Relaxed structures: Ca3GeO

In Ca3GeO, one Ca atom in 24 was replaced by Ti, Ta or W. All runs used one cell of 40 atoms, in which the atoms and the lattice relaxed.

Ti substituting for Ca in Ca3GeO (Pm-3m), 1 in 24, spin-polarized, relaxed in r2SCAN:
{"group": "P4/mmm", "cell": {"a": 9.391, "c": 9.32}, "sites": [["Ca", "1b", 0, 0, 0.5], ["Ca", "1c", 0.5, 0.5, 0], ["Ca", "1d", 0.5, 0.5, 0.5], ["Ca", "2e", 0, 0.5, 0.5], ["Ca", "2f", 0, 0.5, 0], ["Ca", "8s", 0, 0.248, 0.2416], ["Ca", "8t", 0.2489, 0.5, 0.2524], ["Ge", "4j", 0.247, 0.247, 0], ["Ge", "4k", 0.2494, 0.2494, 0.5], ["O", "2g", 0, 0, 0.2386], ["O", "2h", 0.5, 0.5, 0.2491], ["O", "4i", 0, 0.5, 0.2489], ["Ti", "1a", 0, 0, 0]]}

Ti substituting for Ca in Ca3GeO (Pm-3m), 1 in 24, spin-polarized, relaxed in PBEsol:
{"group": "P4/mmm", "cell": {"a": 9.317, "c": 9.234}, "sites": [["Ca", "1b", 0, 0, 0.5], ["Ca", "1c", 0.5, 0.5, 0], ["Ca", "1d", 0.5, 0.5, 0.5], ["Ca", "2e", 0, 0.5, 0.5], ["Ca", "2f", 0, 0.5, 0], ["Ca", "8s", 0, 0.2479, 0.2423], ["Ca", "8t", 0.2487, 0.5, 0.2526], ["Ge", "4j", 0.2449, 0.2449, 0], ["Ge", "4k", 0.2493, 0.2493, 0.5], ["O", "2g", 0, 0, 0.2375], ["O", "2h", 0.5, 0.5, 0.2487], ["O", "4i", 0, 0.5, 0.249], ["Ti", "1a", 0, 0, 0]]}

Ti substituting for Ca in Ca3GeO (Pm-3m), 1 in 24, spin-polarized, relaxed in r2SCAN+D3(BJ)-ATM:
{"group": "P4/mmm", "cell": {"a": 9.349, "c": 9.273}, "sites": [["Ca", "1b", 0, 0, 0.5], ["Ca", "1c", 0.5, 0.5, 0], ["Ca", "1d", 0.5, 0.5, 0.5], ["Ca", "2e", 0, 0.5, 0.5], ["Ca", "2f", 0, 0.5, 0], ["Ca", "8s", 0, 0.248, 0.2418], ["Ca", "8t", 0.2489, 0.5, 0.2523], ["Ge", "4j", 0.2471, 0.2471, 0], ["Ge", "4k", 0.2494, 0.2494, 0.5], ["O", "2g", 0, 0, 0.2392], ["O", "2h", 0.5, 0.5, 0.2491], ["O", "4i", 0, 0.5, 0.249], ["Ti", "1a", 0, 0, 0]]}

Ta substituting for Ca in Ca3GeO (Pm-3m), 1 in 24, spin-polarized, relaxed in r2SCAN:
{"group": "P4/mmm", "cell": {"a": 9.368, "c": 9.355}, "sites": [["Ca", "1b", 0, 0, 0.5], ["Ca", "1c", 0.5, 0.5, 0], ["Ca", "1d", 0.5, 0.5, 0.5], ["Ca", "2e", 0, 0.5, 0.5], ["Ca", "2f", 0, 0.5, 0], ["Ca", "8s", 0, 0.2477, 0.2424], ["Ca", "8t", 0.2485, 0.5, 0.2539], ["Ge", "4j", 0.2436, 0.2436, 0], ["Ge", "4k", 0.2506, 0.2506, 0.5], ["O", "2g", 0, 0, 0.2465], ["O", "2h", 0.5, 0.5, 0.2475], ["O", "4i", 0, 0.5, 0.249], ["Ta", "1a", 0, 0, 0]]}

Ta substituting for Ca in Ca3GeO (Pm-3m), 1 in 24, spin-polarized, relaxed in PBEsol (doubtful):
{"group": "P4/mmm", "cell": {"a": 9.289, "c": 9.283}, "sites": [["Ca", "1b", 0, 0, 0.5], ["Ca", "1c", 0.5, 0.5, 0], ["Ca", "1d", 0.5, 0.5, 0.5], ["Ca", "2e", 0, 0.5, 0.5], ["Ca", "2f", 0, 0.5, 0], ["Ca", "8s", 0, 0.2478, 0.2436], ["Ca", "8t", 0.2483, 0.5, 0.2538], ["Ge", "4j", 0.239, 0.239, 0], ["Ge", "4k", 0.2505, 0.2505, 0.5], ["O", "2g", 0, 0, 0.2428], ["O", "2h", 0.5, 0.5, 0.247], ["O", "4i", 0, 0.5, 0.2491], ["Ta", "1a", 0, 0, 0]]}

Ta substituting for Ca in Ca3GeO (Pm-3m), 1 in 24, spin-polarized, relaxed in r2SCAN+D3(BJ)-ATM:
{"group": "P4/mmm", "cell": {"a": 9.324, "c": 9.316}, "sites": [["Ca", "1b", 0, 0, 0.5], ["Ca", "1c", 0.5, 0.5, 0], ["Ca", "1d", 0.5, 0.5, 0.5], ["Ca", "2e", 0, 0.5, 0.5], ["Ca", "2f", 0, 0.5, 0], ["Ca", "8s", 0, 0.2477, 0.2427], ["Ca", "8t", 0.2485, 0.5, 0.2538], ["Ge", "4j", 0.2436, 0.2436, 0], ["Ge", "4k", 0.2505, 0.2505, 0.5], ["O", "2g", 0, 0, 0.2468], ["O", "2h", 0.5, 0.5, 0.2476], ["O", "4i", 0, 0.5, 0.2491], ["Ta", "1a", 0, 0, 0]]}

Ta substituting for Ca in Ca3GeO (Pm-3m), 1 in 24, spin-polarized, relaxed in HSE06:
{"group": "P4/mmm", "cell": {"a": 9.384, "c": 9.392}, "sites": [["Ca", "1b", 0, 0, 0.5], ["Ca", "1c", 0.5, 0.5, 0], ["Ca", "1d", 0.5, 0.5, 0.5], ["Ca", "2e", 0, 0.5, 0.5], ["Ca", "2f", 0, 0.5, 0], ["Ca", "8s", 0, 0.2475, 0.2426], ["Ca", "8t", 0.2483, 0.5, 0.2538], ["Ge", "4j", 0.2429, 0.2429, 0], ["Ge", "4k", 0.2504, 0.2504, 0.5], ["O", "2g", 0, 0, 0.2465], ["O", "2h", 0.5, 0.5, 0.247], ["O", "4i", 0, 0.5, 0.2489], ["Ta", "1a", 0, 0, 0]]}

Ta substituting for Ca in Ca3GeO (Pm-3m), 1 in 24, spin-polarized, relaxed in HISS:
{"group": "P4/mmm", "cell": {"a": 9.366, "c": 9.376}, "sites": [["Ca", "1b", 0, 0, 0.5], ["Ca", "1c", 0.5, 0.5, 0], ["Ca", "1d", 0.5, 0.5, 0.5], ["Ca", "2e", 0, 0.5, 0.5], ["Ca", "2f", 0, 0.5, 0], ["Ca", "8s", 0, 0.2476, 0.2429], ["Ca", "8t", 0.2484, 0.5, 0.2538], ["Ge", "4j", 0.2433, 0.2433, 0], ["Ge", "4k", 0.2505, 0.2505, 0.5], ["O", "2g", 0, 0, 0.2472], ["O", "2h", 0.5, 0.5, 0.247], ["O", "4i", 0, 0.5, 0.249], ["Ta", "1a", 0, 0, 0]]}

W substituting for Ca in Ca3GeO (Pm-3m), 1 in 24, spin-polarized, relaxed in r2SCAN:
{"group": "P4/mmm", "cell": {"a": 9.371, "c": 9.319}, "sites": [["Ca", "1b", 0, 0, 0.5], ["Ca", "1c", 0.5, 0.5, 0], ["Ca", "1d", 0.5, 0.5, 0.5], ["Ca", "2e", 0, 0.5, 0.5], ["Ca", "2f", 0, 0.5, 0], ["Ca", "8s", 0, 0.2479, 0.2395], ["Ca", "8t", 0.2482, 0.5, 0.2541], ["Ge", "4j", 0.2431, 0.2431, 0], ["Ge", "4k", 0.2494, 0.2494, 0.5], ["O", "2g", 0, 0, 0.2375], ["O", "2h", 0.5, 0.5, 0.2477], ["O", "4i", 0, 0.5, 0.2486], ["W", "1a", 0, 0, 0]]}

W substituting for Ca in Ca3GeO (Pm-3m), 1 in 24, spin-polarized, relaxed in PBEsol:
{"group": "P4/mmm", "cell": {"a": 9.308, "c": 9.226}, "sites": [["Ca", "1b", 0, 0, 0.5], ["Ca", "1c", 0.5, 0.5, 0], ["Ca", "1d", 0.5, 0.5, 0.5], ["Ca", "2e", 0, 0.5, 0.5], ["Ca", "2f", 0, 0.5, 0], ["Ca", "8s", 0, 0.2475, 0.239], ["Ca", "8t", 0.2481, 0.5, 0.2536], ["Ge", "4j", 0.2411, 0.2411, 0], ["Ge", "4k", 0.2495, 0.2495, 0.5], ["O", "2g", 0, 0, 0.2373], ["O", "2h", 0.5, 0.5, 0.2475], ["O", "4i", 0, 0.5, 0.2488], ["W", "1a", 0, 0, 0]]}

W substituting for Ca in Ca3GeO (Pm-3m), 1 in 24, spin-polarized, relaxed in r2SCAN+D3(BJ)-ATM:
{"group": "P4/mmm", "cell": {"a": 9.335, "c": 9.277}, "sites": [["Ca", "1b", 0, 0, 0.5], ["Ca", "1c", 0.5, 0.5, 0], ["Ca", "1d", 0.5, 0.5, 0.5], ["Ca", "2e", 0, 0.5, 0.5], ["Ca", "2f", 0, 0.5, 0], ["Ca", "8s", 0, 0.2481, 0.2406], ["Ca", "8t", 0.2485, 0.5, 0.2535], ["Ge", "4j", 0.2438, 0.2438, 0], ["Ge", "4k", 0.2492, 0.2492, 0.5], ["O", "2g", 0, 0, 0.238], ["O", "2h", 0.5, 0.5, 0.2482], ["O", "4i", 0, 0.5, 0.2487], ["W", "1a", 0, 0, 0]]}

W substituting for Ca in Ca3GeO (Pm-3m), 1 in 24, spin-polarized, relaxed in HISS:
{"group": "P4/mmm", "cell": {"a": 9.365, "c": 9.328}, "sites": [["Ca", "1b", 0, 0, 0.5], ["Ca", "1c", 0.5, 0.5, 0], ["Ca", "1d", 0.5, 0.5, 0.5], ["Ca", "2e", 0, 0.5, 0.5], ["Ca", "2f", 0, 0.5, 0], ["Ca", "8s", 0, 0.2479, 0.2394], ["Ca", "8t", 0.248, 0.5, 0.2538], ["Ge", "4j", 0.2418, 0.2418, 0], ["Ge", "4k", 0.2493, 0.2493, 0.5], ["O", "2g", 0, 0, 0.2368], ["O", "2h", 0.5, 0.5, 0.2468], ["O", "4i", 0, 0.5, 0.2486], ["W", "1a", 0, 0, 0]]}
